Computed properties of ScPtSn2 (P4/mmm)

ScPtSn2 was modelled from LuPtIn2 (P4/mmm; itself made from LuIn3 by substitution) by replacing In by Sn, then replacing Lu by Sc.

Structure relaxed by PBEsol in the program VASP. Relaxed separately: the machine-learned potential MACE-MPA-0.

Computing times, on virtual CPUs of a shared server
Method | k-points | One run
PBEsol (VASP) | 9×9×10 | 48 s on 2 CPUs
MACE-MPA-0 | n/a | under 1 s on 1 CPU
One run is the wall time to compute the 4-atom cell from scratch, at fixed geometry with those k-points, plus any analysis of its bands, orbitals and charges, which differs between methods.

A machine-learned potential finds that this structure, once disturbed, distorts and gains at least 26 meV per atom. The density of states is a broadened average over interpolated bands, and can be 20% or more from the value at the Fermi level itself. In a related crystal, the mean Fermi velocity still moved on a denser k-mesh. The Fermi velocity is from interpolated bands, which at times puts it 10 to 20% too low.

Property | Method and value
Formation energy (eV/atom) | PBEsol gives −0.627, MACE-MPA-0 gives −0.568
Volume per atom (Å³) | PBEsol gives 19.52, MACE-MPA-0 gives 20.50
Bulk modulus (GPa) | MACE-MPA-0 gives 90
Density of states at E_F (states/eV per atom) | PBEsol gives 0.48
Mean Fermi velocity (10⁵ m/s) | PBEsol gives 6.1

It has no band gap in PBEsol, and the states at the Fermi level are mainly Sc d, Pt d and Sn p.

At 0 K, MACE-MPA-0 finds it unstable, with imaginary vibration at the zone centre (down to 28i cm⁻¹).

{"space_group": "P4/mmm (No. 123)", "abc_angstrom": [4.382, 4.382, 4.068], "angles": [90, 90, 90], "sites": [["Sn", "2e", 0, 0.5, 0.5], ["Sc", "1a", 0, 0, 0], ["Pt", "1c", 0.5, 0.5, 0]]}